Crystal record: MgPtZn (Amm2)

MgPtZn was built from MgIrZn (Amm2) by replacing Ir by Pt.

Structure relaxed by r2SCAN in our DFT code. Relaxed separately: PBEsol (our DFT code).

Computing times, on virtual CPUs of a shared Intel Xeon server
Method | k-points | One run
r2SCAN (our DFT code) | 12×9×12 | 2.4 min on 2 CPUs
PBEsol (our DFT code) | 12×9×12 | 6 min on 1 CPU
OFR2 (VASP) | 12×9×12 | not given
r2SCAN+SOC (our DFT code) | 12×9×12 | 3 min on 8 CPUs
HSE06 (our DFT code) | 10×7×10 | 8.6 min on 8 CPUs
HISS (our DFT code) | 10×7×10 | 5.6 min on 8 CPUs
One run is the wall time to compute the 6-atom cell from scratch, at fixed geometry with those k-points, plus any analysis of its bands, orbitals and charges, which differs between methods.

The plasma energy is the unscreened one, from the bands' slopes on the Fermi surface, which was sampled on a fine grid of its own, and not on the k-mesh. It is not the plasmon's energy, which is shifted by transitions between bands. Among metals that have been measured, Drude fits to optical data mostly come within 10% of such values for simple and noble metals. They are up to about 40% lower for transition metals and their compounds, and lower still for strongly correlated ones. The mean over directions is a root mean square. Spin-orbit coupling can matter with Pt: in tests on metals with 5d elements, it lowered the plasma energy by 5% typically and 17% at most. The resistivity is only the part that phonons cause in a perfect, ordered crystal, by the Boltzmann equation with harmonic phonons and no thermal expansion. In tests, half of 74 compounds measured 1.1 to 2 times r2SCAN's value, or 1.2 to 2.1 times PBEsol's, in part from their defects. A quarter measured more, carbides often several times as much, and a few about a third less than was computed. Spin-orbit coupling is left out, and can matter with Pt: in tests with Ta, W, Re, Ir and Pt, leaving it out put the resistivity 4 to 36% low. The mean over directions is the inverse of the mean conductivity, and is near a polycrystal's value.

Orthorhombic, Amm2 (No. 38), with a = 4.457 Å, b = 2.882 Å, c = 14.161 Å
Mg 2a (0, 0, 0.0078), 2b (1/2, 0, 0.7895)
Zn 2a (0, 0, 0.3389), 2b (1/2, 0, 0.1163)
Pt 2a (0, 0, 0.6788), 2b (1/2, 0, 0.4508)

At 0 K, r2SCAN finds no imaginary vibration in a supercell of 288 atoms.

Method | Formation energy (eV/atom) | Volume per atom (Å³) | Resistivity from phonons at 300 K (mean over directions), in μΩ cm | Drude plasma energy (mean over directions), in eV
r2SCAN | −0.610 | 15.16 | 8.63 | 6.14
PBEsol | −0.559 | 15.00 | 8.04 | 6.04

It has no band gap in r2SCAN. It has none in HSE06 or HISS either. Local-orbital BLYP in the program SIESTA disagrees on the volume per atom, giving 16.29 Å³.